Trigonal Pb2Ta15O32 from first principles

Pb2Ta15O32 was modelled from Ba2Ta15O32 (R-3) by replacing Ba by Pb.

We optimised the atoms and lattice with plane-wave r2SCAN in our DFT code, keeping the symmetry. For comparison we relaxed it with the hybrid HSE06 (our DFT code) and the machine-learned potential MACE-MPA-0.

Computing times, on virtual CPUs of a shared AMD EPYC server
Method | k-points | One run
r2SCAN (our DFT code) | 4×4×4 | 2.2 min on 2 CPUs
LAK (VASP) | 4×4×4 | not given
HSE06 (our DFT code) | 4×4×4 | 2.5 min on 16 CPUs
MACE-MPA-0 | n/a | 1 s on 1 CPU
One run is the wall time to compute the 49-atom cell from scratch, at fixed geometry with those k-points, plus any analysis of its bands, orbitals and charges, which differs between methods.

HSE06 tends to make a metal's bands too wide and its moments too large, so a GGA is often nearer to measurement. The density of states is a broadened average over interpolated bands, and can be 20% or more from the value at the Fermi level itself.

{"space_group": "R-3 (No. 148, hexagonal axes)", "abc_angstrom": [7.802, 7.802, 35.566], "angles": [90, 90, 120], "sites": [["O", "18f", 0.2037, 0.2135, 0.0318], ["O", "18f", 0.4953, 0.1062, 0.0387], ["O", "18f", 0.2366, 0.0578, 0.1037], ["O", "18f", 0.1265, 0.427, 0.2344], ["O", "18f", 0.1668, 0.2374, 0.1666], ["O", "6c", 0, 0, 0.2383], ["Pb", "6c", 0, 0, 0.3471], ["Ta", "18f", 0.2152, 0.0243, 0.4677], ["Ta", "6c", 0, 0, 0.1385], ["Ta", "18f", 0.2655, 0.0655, 0.2654], ["Ta", "3a", 0, 0, 0]]}

Property | Method and value
Formation energy (eV/atom) | r2SCAN gives −2.805, HSE06 gives −2.653, MACE-MPA-0 gives −2.734
Volume per atom (Å³) | r2SCAN gives 12.75, HSE06 gives 12.81, MACE-MPA-0 gives 13.04
Density of states within 0.4 eV of E_F (states/eV per atom) | r2SCAN gives 0.15, HSE06 gives 0.10

It has no band gap in r2SCAN, and the states at the Fermi level are mainly Ta d. It has none in HSE06 either.

At 0 K, PBEsol in our DFT code finds it unstable against strain.